Relaxed structures: HfTiSi4

Hydrostatic pressure was applied to HfTiSi4. The atoms and the lattice relaxed at each pressure.

HfTiSi4 (F222), at 2.5 GPa, relaxed in PBE (GPAW):
{"group": "F222", "cell": {"a": 4.913, "b": 8.406, "c": 8.747}, "sites": [["Hf", "4b", 0, 0, 0.5], ["Si", "8f", 0, 0.1602, 0], ["Si", "8i", 0.25, 0.0932, 0.25], ["Ti", "4d", 0.25, 0.25, 0.75]]}

HfTiSi4 (F222), at 5 GPa, relaxed in PBE (GPAW):
{"group": "F222", "cell": {"a": 4.886, "b": 8.351, "c": 8.709}, "sites": [["Hf", "4b", 0, 0, 0.5], ["Si", "8f", 0, 0.1603, 0], ["Si", "8i", 0.25, 0.0929, 0.25], ["Ti", "4d", 0.25, 0.25, 0.75]]}

HfTiSi4 (F222), at 7.5 GPa, relaxed in PBE (GPAW):
{"group": "F222", "cell": {"a": 4.861, "b": 8.3, "c": 8.674}, "sites": [["Hf", "4b", 0, 0, 0.5], ["Si", "8f", 0, 0.1605, 0], ["Si", "8i", 0.25, 0.0927, 0.25], ["Ti", "4d", 0.25, 0.25, 0.75]]}
